Relaxed structures: WMoC

In WMoC, every C atom was replaced by N or Ge. Each began in the structure of WMoC, and the atoms and the lattice relaxed within its symmetry.

WMoN (I-4m2), held on the lattice of WMoC, relaxed in PBEsol:
{"group": "I-4m2", "cell": {"a": 4.27, "c": 7.985}, "sites": [["Mo", "4e", 0, 0, 0.2356], ["N", "2b", 0, 0, 0.5], ["N", "2d", 0, 0.5, 0.75], ["W", "4f", 0, 0.5, 0.0099]]}
